Crystal record: NiZnAl2 (P21/m)

The starting structure is that of AuAl (P2_1/m), with Au replaced by equal parts of Ni and Zn in one ordered arrangement.

The geometry is from PBE (GPAW, 600 eV cutoff) under symmetry constraints. Values from the machine-learned potential MACE-MPA-0 follow a separate relaxation.

Computing times, on virtual CPUs of a shared server
Method | k-points | One run
PBE (GPAW) | 6×12×6 | 4.1 min on 8 CPUs
MACE-MPA-0 | n/a | under 1 s on 1 CPU
One run is the wall time to compute the 8-atom cell from scratch, at fixed geometry with those k-points, plus any analysis of its bands, orbitals and charges, which differs between methods.

The density of states is a broadened average over interpolated bands, and can be 20% or more from the value at the Fermi level itself. The properties listed below are for a state with no moment on Ni.

data_NiZnAl2
_symmetry_space_group_name_H-M 'P21/m'
_symmetry_Int_Tables_number 11
_cell_length_a 6.268
_cell_length_b 2.899
_cell_length_c 6.324
_cell_angle_alpha 90
_cell_angle_beta 93.91
_cell_angle_gamma 90
loop_
_atom_site_label
_atom_site_fract_x
_atom_site_fract_y
_atom_site_fract_z
Al1 0.5065 0.25 0.2075
Al2 0.0978 0.25 0.6619
Ni1 0.6904 0.25 0.5579
Zn1 0.1734 0.75 0.0453

Property | Method and value
Formation energy (eV/atom) | PBE gives −0.237, MACE-MPA-0 gives −0.247
Volume per atom (Å³) | PBE gives 14.33, MACE-MPA-0 gives 14.09
Bulk modulus (GPa) | MACE-MPA-0 gives 96
Density of states at E_F (states/eV per atom) | PBE gives 0.32
Highest phonon at Γ (cm⁻¹) | MACE-MPA-0 gives 317

It has no band gap in PBE.

At 0 K, PBE in the program VASP finds no imaginary vibration at the zone centre.